Relaxed structures: W2V2S5Te3

One point defect at a time was put into W2V2S5Te3: W-on-V antisite (5-fold site); W vacancy (4-fold site); S-on-W antisite (3-fold site). The perfect cell has 24 atoms. Its lattice was held, and the atoms relaxed.

W2V2S5Te3 (Pm), relaxed in rVV10:
{"group": "Pm", "cell": {"a": 5.791, "b": 3.34, "c": 13.414, "beta": 92.95}, "sites": [["S", "1a", 0.1274, 0, 0.1521], ["S", "1a", 0.8632, 0, 0.6339], ["S", "1b", 0.3501, 0.5, 0.6259], ["S", "1b", 0.3749, 0.5, 0.85], ["S", "1b", 0.6368, 0.5, 0.3611], ["Te", "1a", 0.1479, 0, 0.4025], ["Te", "1a", 0.8933, 0, 0.8824], ["Te", "1b", 0.6064, 0.5, 0.1066], ["V", "1a", 0.2164, 0, 0.7383], ["V", "1b", 0.2967, 0.5, 0.2537], ["W", "1a", 0.7985, 0, 0.2546], ["W", "1b", 0.6884, 0.5, 0.739]]}

A neutral W-on-V antisite (5-fold site) in W2V2S5Te3 (Pm), 24-atom cell, relaxed in r2SCAN+D3(BJ):
24
Lattice="0 -6.5738 0 5.7051 -3.2869 -0.1289 -0.3048 3.2869 13.2798" pbc="T T T"
Te 0.631 -1.643 1.535
Te 0.602 -4.93 1.554
S 3.531 -6.601 1.908
S 3.531 -3.26 1.908
V 4.447 -8.217 3.374
W 1.689 -6.575 3.423
W 4.448 -4.93 3.375
W 1.689 -3.285 3.423
S 0.689 -4.93 4.85
S 3.59 -6.599 4.891
S 3.59 -3.261 4.891
S 0.721 -1.643 4.894
Te 4.662 -4.93 7.847
Te 4.668 -1.643 7.85
S 1.862 -3.286 8.438
S 1.862 -0.001 8.438
V 3.767 -3.29 9.812
V 3.767 0.003 9.812
W 0.893 -1.643 9.869
W 0.899 1.643 9.869
S 4.69 -4.93 11.147
S 4.691 -1.643 11.143
Te 1.942 -3.285 11.779
Te 1.942 -0.002 11.779

A neutral W-on-V antisite (5-fold site) in W2V2S5Te3 (Pm), 24-atom cell, relaxed in rVV10:
24
Lattice="0 -6.6791 0 5.7887 -3.3396 -0.1471 -0.3487 3.3396 13.4091" pbc="T T T"
Te 0.573 -5.009 1.545
Te 0.603 -1.67 1.527
S 3.548 -6.707 1.91
S 3.548 -3.312 1.91
V 4.481 -8.349 3.393
W 4.481 -5.009 3.394
W 1.683 -6.68 3.45
W 1.683 -3.339 3.45
S 3.615 -6.705 4.936
S 0.672 -5.009 4.899
S 3.615 -3.314 4.936
S 0.705 -1.67 4.946
Te 4.718 -5.009 7.89
Te 4.724 -1.67 7.893
S 1.878 -3.339 8.51
S 1.878 -0.001 8.51
V 3.812 -3.342 9.901
V 3.812 0.002 9.901
W 0.9 -1.67 9.962
W 0.906 1.67 9.963
S 4.755 -5.009 11.244
S 4.756 -1.67 11.241
Te 1.967 -3.337 11.915
Te 1.967 -0.002 11.915

A neutral W vacancy (4-fold site) in W2V2S5Te3 (Pm), 24-atom cell, relaxed in r2SCAN+D3(BJ):
23
Lattice="0 -6.5738 0 5.7051 -3.2869 -0.1289 -0.3048 3.2869 13.2798" pbc="T T T"
Te 0.275 -4.684 1.423
Te 0.275 -1.89 1.423
S 3.122 -6.574 2.062
S 3.351 -3.287 2.072
V 4.196 -8.057 3.474
V 4.196 -5.09 3.474
W 1.393 -3.287 3.509
S 0.517 -5.041 4.653
S 0.517 -1.533 4.653
S 3.325 -3.287 4.944
S 3.55 -6.574 5.065
Te 4.9 -4.924 7.828
Te 4.9 -1.65 7.828
S 2.089 -3.287 8.434
S 2.09 0 8.43
V 3.983 -3.287 9.802
V 3.989 0 9.791
W 1.132 -1.642 9.861
W 1.132 1.642 9.861
S 4.916 -4.931 11.114
S 4.916 -1.642 11.114
Te 2.166 -3.287 11.787
Te 2.175 0 11.781

A neutral W vacancy (4-fold site) in W2V2S5Te3 (Pm), 24-atom cell, relaxed in rVV10:
23
Lattice="0 -6.6791 0 5.7887 -3.3396 -0.1471 -0.3487 3.3396 13.4091" pbc="T T T"
Te 0.242 -4.785 1.427
Te 0.242 -1.894 1.427
S 3.14 -6.679 2.053
S 3.341 -3.34 2.084
V 4.2 -8.193 3.498
V 4.2 -5.166 3.498
W 1.364 -3.34 3.555
S 0.468 -5.123 4.705
S 0.468 -1.556 4.705
S 3.322 -3.34 5
S 3.536 -6.679 5.1
Te 4.976 -5.004 7.863
Te 4.976 -1.675 7.863
S 2.125 -3.34 8.504
S 2.125 0 8.499
V 4.052 -6.679 9.874
V 4.046 -3.34 9.885
W 1.159 -1.668 9.951
W 1.159 1.668 9.951
S 4.999 -5.01 11.206
S 4.999 -1.669 11.206
Te 2.208 -3.34 11.92
Te 2.217 0 11.914

A neutral S-on-W antisite (3-fold site) in W2V2S5Te3 (Pm), 24-atom cell, relaxed in r2SCAN+D3(BJ):
24
Lattice="0 -6.5738 0 5.7051 -3.2869 -0.1289 -0.3048 3.2869 13.2798" pbc="T T T"
Te 0.687 -4.93 1.575
Te 0.711 -1.643 1.59
S 3.647 -6.567 1.96
S 3.647 -3.293 1.96
V 4.535 -8.217 3.39
W 1.78 -6.562 3.443
V 4.553 -4.93 3.388
W 1.78 -3.298 3.443
S 3.686 -6.57 4.877
S 0.768 -4.93 4.893
S 3.686 -3.291 4.877
S 0.794 -1.643 4.867
Te 3.414 -1.643 7.123
Te 4.815 -4.93 7.921
S 2.009 -3.265 8.445
S 2.009 -0.022 8.445
V 3.867 -3.194 9.819
V 3.867 -0.093 9.819
S -0.095 1.643 9.804
W 1.057 -1.643 9.916
S 4.818 -4.93 11.139
S 4.646 -1.643 11.434
Te 2.061 -3.304 11.841
Te 2.061 0.017 11.841

A neutral S-on-W antisite (3-fold site) in W2V2S5Te3 (Pm), 24-atom cell, relaxed in rVV10:
24
Lattice="0 -6.6791 0 5.7887 -3.3396 -0.1471 -0.3487 3.3396 13.4091" pbc="T T T"
Te 0.7 -5.009 1.556
Te 0.725 -1.67 1.568
S 3.698 -6.676 1.929
S 3.698 -3.343 1.929
V 4.598 -8.349 3.386
V 4.616 -5.009 3.378
W 1.823 -6.669 3.456
W 1.823 -3.349 3.456
S 3.767 -6.667 4.889
S 0.79 -5.009 4.919
S 3.767 -3.352 4.889
S 0.811 -1.67 4.897
Te 3.569 -1.67 7.338
Te 4.816 -5.009 7.951
S 1.953 -3.313 8.537
S 1.953 -0.026 8.537
V 3.877 -3.215 9.893
V 3.877 -0.124 9.893
W 0.995 -1.67 10.017
S -0.106 1.67 9.975
S 4.812 -5.009 11.228
S 4.634 -1.67 11.579
Te 2.041 -3.346 11.972
Te 2.041 0.006 11.972
